Relaxed structures: NbWTe4

One point defect at a time was put into NbWTe4: Nb vacancy; Te vacancy (next to 3 Nb); W-on-Te antisite (next to 3 Nb). The perfect cell has 24 atoms. Its lattice was held, and the atoms relaxed.

A neutral Nb vacancy in NbWTe4 (P-6m2), 24-atom cell, relaxed in rev-vdW-DF2 (VASP):
{"group": "P-6m2", "cell": {"a": 7.202, "c": 13.888}, "sites": [["Nb", "3j", 0.3429, 0.1715, 0], ["Te", "2g", 0, 0, 0.1305], ["Te", "2h", "1/3", "2/3", 0.3712], ["Te", "6n", 0.333, 0.1665, 0.3706], ["Te", "6n", 0.5003, 0.0006, 0.1345], ["W", "1b", 0, 0, 0.5], ["W", "3k", 0.5003, 0.0006, 0.5]]}

A neutral W-on-Te antisite (next to 3 Nb) in NbWTe4 (P-6m2), 24-atom cell, relaxed in rev-vdW-DF2 (VASP):
{"group": "P3m1", "cell": {"a": 7.202, "c": 13.888}, "sites": [["Nb", "1b", "1/3", "2/3", 0.0005], ["Nb", "3d", 0.3014, 0.1507, 0.994], ["Te", "1a", 0, 0, 0.1456], ["Te", "1b", "1/3", "2/3", 0.3724], ["Te", "1b", "1/3", "2/3", 0.6324], ["Te", "3d", 0.0001, 0.5, 0.1286], ["Te", "3d", 0.0033, 0.5017, 0.8632], ["Te", "3d", 0.3294, 0.1647, 0.6315], ["Te", "3d", 0.3359, 0.168, 0.373], ["W", "1a", 0, 0, 0.5002], ["W", "1a", 0, 0, 0.8686], ["W", "3d", 0.0011, 0.5006, 0.5031]]}
